Relaxed structures: Nb12MoAl3

In Nb12MoAl3, one Al atom in 6 (site 1 of 2) was replaced by Ga or Hg. All runs used one cell of 32 atoms, in which the atoms and the lattice relaxed.

Nb12MoAl3 (Pmmm), relaxed in r2SCAN+SOC:
{"group": "Pmmm", "cell": {"a": 5.178, "b": 5.223, "c": 10.328}, "sites": [["Al", "1h", 0.5, 0.5, 0.5], ["Al", "2q", 0, 0, 0.2512], ["Mo", "1f", 0.5, 0.5, 0], ["Nb", "2i", 0.2544, 0, 0], ["Nb", "2j", 0.2562, 0, 0.5], ["Nb", "2r", 0, 0.5, 0.1229], ["Nb", "2r", 0, 0.5, 0.3742], ["Nb", "4v", 0.5, 0.2542, 0.2495]]}

Nb12MoAl3 (Pmmm), relaxed in HSE06:
{"group": "Pmmm", "cell": {"a": 5.157, "b": 5.217, "c": 10.264}, "sites": [["Al", "1h", 0.5, 0.5, 0.5], ["Al", "2q", 0, 0, 0.251], ["Mo", "1f", 0.5, 0.5, 0], ["Nb", "2i", 0.2557, 0, 0], ["Nb", "2j", 0.2596, 0, 0.5], ["Nb", "2r", 0, 0.5, 0.1223], ["Nb", "2r", 0, 0.5, 0.3744], ["Nb", "4v", 0.5, 0.255, 0.2495]]}

Ga substituting for Al (site 1 of 2) in Nb12MoAl3 (Pmmm), 1 in 6, relaxed in r2SCAN:
{"group": "Fmmm", "cell": {"a": 10.341, "b": 10.434, "c": 20.673}, "sites": [["Al", "4b", 0, 0, 0.5], ["Al", "16j", 0.25, 0.25, 0.1244], ["Ga", "4a", 0, 0, 0], ["Mo", "8i", 0, 0, 0.2502], ["Nb", "16l", 0.1228, 0.25, 0.25], ["Nb", "16m", 0, 0.1224, 0.1255], ["Nb", "16m", 0, 0.1229, 0.375], ["Nb", "16n", 0.2499, 0, 0.4368], ["Nb", "16n", 0.25, 0, 0.1885], ["Nb", "16o", 0.123, 0.2494, 0]]}

Ga substituting for Al (site 1 of 2) in Nb12MoAl3 (Pmmm), 1 in 6, relaxed in PBEsol:
{"group": "Fmmm", "cell": {"a": 10.268, "b": 10.338, "c": 20.512}, "sites": [["Al", "4b", 0, 0, 0.5], ["Al", "16j", 0.25, 0.25, 0.1243], ["Ga", "4a", 0, 0, 0], ["Mo", "8i", 0, 0, 0.2501], ["Nb", "16l", 0.1229, 0.25, 0.25], ["Nb", "16m", 0, 0.1228, 0.1253], ["Nb", "16m", 0, 0.1232, 0.3749], ["Nb", "16n", 0.2499, 0, 0.0631], ["Nb", "16n", 0.2499, 0, 0.1884], ["Nb", "16o", 0.1236, 0.2493, 0]]}

Ga substituting for Al (site 1 of 2) in Nb12MoAl3 (Pmmm), 1 in 6, relaxed in r2SCAN+SOC:
{"group": "Fmmm", "cell": {"a": 10.344, "b": 10.435, "c": 20.67}, "sites": [["Al", "4b", 0, 0, 0.5], ["Al", "16j", 0.25, 0.25, 0.1244], ["Ga", "4a", 0, 0, 0], ["Mo", "8i", 0, 0, 0.2502], ["Nb", "16l", 0.1228, 0.25, 0.25], ["Nb", "16m", 0, 0.1225, 0.1255], ["Nb", "16m", 0, 0.123, 0.375], ["Nb", "16n", 0.25, 0, 0.4369], ["Nb", "16n", 0.25, 0, 0.3115], ["Nb", "16o", 0.1229, 0.2495, 0]]}

Ga substituting for Al (site 1 of 2) in Nb12MoAl3 (Pmmm), 1 in 6, relaxed in HSE06:
{"group": "Fmmm", "cell": {"a": 10.294, "b": 10.426, "c": 20.553}, "sites": [["Al", "4b", 0, 0, 0.5], ["Al", "16j", 0.25, 0.25, 0.1245], ["Ga", "4a", 0, 0, 0], ["Mo", "8i", 0, 0, 0.2504], ["Nb", "16l", 0.122, 0.25, 0.25], ["Nb", "16m", 0, 0.122, 0.1257], ["Nb", "16m", 0, 0.1224, 0.3752], ["Nb", "16n", 0.2497, 0, 0.1888], ["Nb", "16n", 0.2499, 0, 0.4368], ["Nb", "16o", 0.1213, 0.2495, 0]]}

Hg substituting for Al (site 1 of 2) in Nb12MoAl3 (Pmmm), 1 in 6, relaxed in r2SCAN:
{"group": "Fmmm", "cell": {"a": 10.383, "b": 10.435, "c": 20.782}, "sites": [["Al", "4b", 0, 0, 0.5], ["Al", "16j", 0.25, 0.25, 0.1248], ["Hg", "4a", 0, 0, 0], ["Mo", "8i", 0, 0, 0.2521], ["Nb", "16l", 0.1229, 0.25, 0.25], ["Nb", "16m", 0, 0.122, 0.1289], ["Nb", "16m", 0, 0.1245, 0.3756], ["Nb", "16n", 0.2446, 0, 0.4365], ["Nb", "16n", 0.2497, 0, 0.1886], ["Nb", "16o", 0.1258, 0.2433, 0.5]]}

Hg substituting for Al (site 1 of 2) in Nb12MoAl3 (Pmmm), 1 in 6, relaxed in PBEsol:
{"group": "Fmmm", "cell": {"a": 10.305, "b": 10.345, "c": 20.619}, "sites": [["Al", "4b", 0, 0, 0.5], ["Al", "16j", 0.25, 0.25, 0.1247], ["Hg", "4a", 0, 0, 0], ["Mo", "8i", 0, 0, 0.252], ["Nb", "16l", 0.123, 0.25, 0.25], ["Nb", "16m", 0, 0.1224, 0.1287], ["Nb", "16m", 0, 0.1246, 0.3755], ["Nb", "16n", 0.245, 0, 0.4365], ["Nb", "16n", 0.2498, 0, 0.1885], ["Nb", "16o", 0.1263, 0.2437, 0.5]]}

Hg substituting for Al (site 1 of 2) in Nb12MoAl3 (Pmmm), 1 in 6, relaxed in r2SCAN+SOC:
{"group": "Fmmm", "cell": {"a": 10.382, "b": 10.434, "c": 20.777}, "sites": [["Al", "4b", 0, 0, 0.5], ["Al", "16j", 0.25, 0.25, 0.1248], ["Hg", "4a", 0, 0, 0], ["Mo", "8i", 0, 0, 0.2521], ["Nb", "16l", 0.1228, 0.25, 0.25], ["Nb", "16m", 0, 0.122, 0.1288], ["Nb", "16m", 0, 0.1245, 0.3757], ["Nb", "16n", 0.2449, 0, 0.4365], ["Nb", "16n", 0.2498, 0, 0.1886], ["Nb", "16o", 0.1257, 0.2435, 0.5]]}

Hg substituting for Al (site 1 of 2) in Nb12MoAl3 (Pmmm), 1 in 6, relaxed in HSE06:
{"group": "Fmmm", "cell": {"a": 10.337, "b": 10.413, "c": 20.689}, "sites": [["Al", "4b", 0, 0, 0.5], ["Al", "16j", 0.25, 0.25, 0.1249], ["Hg", "4a", 0, 0, 0], ["Mo", "8i", 0, 0, 0.2525], ["Nb", "16l", 0.122, 0.25, 0.25], ["Nb", "16m", 0, 0.1213, 0.1293], ["Nb", "16m", 0, 0.1243, 0.3757], ["Nb", "16n", 0.244, 0, 0.4362], ["Nb", "16n", 0.2493, 0, 0.189], ["Nb", "16o", 0.1252, 0.2428, 0.5]]}
